HgBe5S3Se3 (P3m1)

This crystal was built from HgZn5S3Se3 (P3m1; itself made from ZnS by substitution) by replacing Zn by Be.

HSE06: hybrid DFT (our DFT code), gave the structure
G0W0@r2SCAN: many-body GW (VASP), at the HSE06 geometry
r2SCAN: meta-GGA DFT (our DFT code), relaxed for itself

Computing times, on virtual CPUs of a shared AMD EPYC server
Method | k-points | One run
HSE06 (our DFT code) | 4×4×1 | 51 s on 1 CPU
r2SCAN (our DFT code) | 9×9×2 | 49 s on 1 CPU
r2SCAN+D3(BJ) (VASP) | 9×9×2 | not given
DD-RSH-CAM (VASP) | 5×5×1 | not given
G0W0@r2SCAN (VASP) | 5×5×1 | not given
evGW0@r2SCAN (VASP) | 4×4×1 | not given
One run is the wall time to compute the 12-atom cell from scratch, at fixed geometry with those k-points, plus any analysis of its bands, orbitals and charges, which differs between methods. One run of DD-RSH-CAM (VASP) leaves out the run for its permittivity. Semilocal runs correct the energies, forces and stresses of HSE06 (our DFT code) for a coarse k-mesh, and a single run's time leaves them out.

The G0W0@r2SCAN gap is rough, as its basis and k-mesh aren't fully converged. Spin-orbit coupling is left out of the properties listed below, though the crystal holds Hg. The formation energy's elemental references include the S8 molecule. The HSE06 k-mesh is coarse, which can put its gap about 0.05 eV off.

The crystal is trigonal (P3m1). Its primitive cell in extended XYZ format, in Å:
12
Lattice="3.6374 0 0 -1.8187 3.1501 0 0 0 18.1769" pbc="T T T"
S 0 2.1 4.925
S 1.819 1.05 8.746
S 0 0 11.476
Be 0 0 18.065
Be 0 2.1 2.858
Be 0 0 9.385
Be 0 2.1 12.123
Be 1.819 1.05 15.096
Se 0 0 2.102
Se 0 2.1 14.34
Se 1.819 1.05 17.309
Hg 1.819 1.05 6.268

At 0 K, HSE06 finds no imaginary vibration at the zone centre, though the machine-learned potential PET-OMat-S+D3(BJ) finds a vibration that is very soft or unstable.

Property | Method and value
Band gap (eV) | HSE06 gives 2.30, G0W0@r2SCAN gives 2.54, r2SCAN gives 1.64
Formation energy (eV/atom) | HSE06 gives −0.837, r2SCAN gives −0.853
Volume per atom (Å³) | HSE06 gives 17.36, r2SCAN gives 17.48
Harmonic-mean electron mass (m_e) | r2SCAN gives 0.536

In HSE06 the gap is direct. The self-consistent evGW0@r2SCAN in the program VASP gives a band gap of 2.62 eV.